Relaxed structures: PtCu

Films of PtCu with (11-20) faces were cut to different thicknesses. Each has the bulk's composition, and bare surfaces. Indices refer to the conventional cell of the ordered crystal (R-3m). On the cubic axes of the simpler crystal in which Cu and Pt aren't told apart, (11-20) is of the type {110}. The in-plane lattice was held at the bulk's, and all atoms relaxed.

The (11-20) surface of PtCu (R-3m), 5.4 Å film, relaxed in PBEsol (VASP):
8
Lattice="4.5304 0.0102 0 -1.6158 4.3837 0 0 0 17.0558" pbc="T T F"
Pt 2.265 0.005 6.554
Cu -0.808 2.192 6.674
Cu 0 0 7.781
Pt 1.457 2.197 7.815
Pt 2.265 0.005 9.241
Cu -0.808 2.192 9.275
Cu 0 0 10.382
Pt 1.457 2.197 10.501

The (11-20) surface of PtCu (R-3m), 6.8 Å film, relaxed in PBEsol (VASP):
10
Lattice="4.5304 0.0102 0 -1.6158 4.3837 0 0 0 18.4077" pbc="T T F"
Pt 2.265 0.005 6.612
Cu -0.808 2.192 6.666
Cu 0 0 7.825
Pt 1.457 2.197 7.806
Pt 2.265 0.005 9.204
Cu -0.808 2.192 9.204
Cu 0 0 10.583
Pt 1.457 2.197 10.602
Cu -0.808 2.192 11.742
Pt 2.265 0.005 11.795

The (11-20) surface of PtCu (R-3m), 8.1 Å film, relaxed in PBEsol (VASP):
12
Lattice="4.5304 0.0102 0 -1.6158 4.3837 0 0 0 19.7596" pbc="T T F"
Pt 2.265 0.005 6.575
Cu -0.808 2.192 6.677
Cu 0 0 7.802
Pt 1.457 2.197 7.842
Pt 2.265 0.005 9.184
Cu -0.808 2.192 9.246
Cu 0 0 10.514
Pt 1.457 2.197 10.576
Pt 2.265 0.005 11.918
Cu -0.808 2.192 11.958
Cu 0 0 13.083
Pt 1.457 2.197 13.185

The (11-20) surface of PtCu (R-3m), 9.5 Å film, relaxed in PBEsol (VASP):
14
Lattice="4.5304 0.0102 0 -1.6158 4.3837 0 0 0 21.1115" pbc="T T F"
Pt 2.265 0.005 6.608
Cu -0.808 2.192 6.668
Cu 0 0 7.827
Pt 1.457 2.197 7.816
Pt 2.265 0.005 9.229
Cu -0.808 2.192 9.223
Cu 0 0 10.556
Pt 1.457 2.197 10.556
Pt 2.265 0.005 11.882
Cu -0.808 2.192 11.888
Cu 0 0 13.284
Pt 1.457 2.197 13.296
Cu -0.808 2.192 14.443
Pt 2.265 0.005 14.504
